Computed properties of MgSnCd2O4 (Cm)

MgSnCd2O4 was built from MgSnGe2O4 (Cm; itself made from SnO by substitution) by replacing Ge by Cd.

How was it computed?
VASP relaxed the cell in rev-vdW-DF2, with PBE PAW potentials (O, Mg, Cd, Sn_d), a 520 eV cutoff, Gaussian smearing of 0.1 eV. That geometry also served for r2SCAN (VASP).

Computing times, on virtual CPUs of a shared server
Method | k-points | One run
rev-vdW-DF2 (VASP) | 12×12×4 | 3 min on 4 CPUs
r2SCAN (VASP) | 12×12×4 | 7.4 min on 2 CPUs
One run is the wall time to compute the 8-atom cell from scratch, at fixed geometry with those k-points, plus any analysis of its bands, orbitals and charges, which differs between methods.

A machine-learned potential finds that this structure, once disturbed, distorts and gains at least 23 meV per atom.

Where are the atoms?
The crystal is monoclinic, Cm (No. 8), with a = 4.691 Å, b = 4.592 Å, c = 10.514 Å, β = 101.6°. Its sites are O 2a (0.303, 0, 0.9552), 2a (0.081, 0, 0.5112), 2a (0.698, 0, 0.7717), 2a (0.503, 0, 0.2968); Mg 2a (0.965, 0, 0.2979); Cd 2a (0.579, 0, 0.5142), 2a (0.179, 0, 0.7387); Sn 2a (0.776, 0, 0.9974).

What does the calculation predict?
Band gap (eV): rev-vdW-DF2 gives 0.06, r2SCAN gives 0.34
Formation energy (eV/atom): rev-vdW-DF2 gives −1.465
Volume per atom (Å³): rev-vdW-DF2 gives 13.86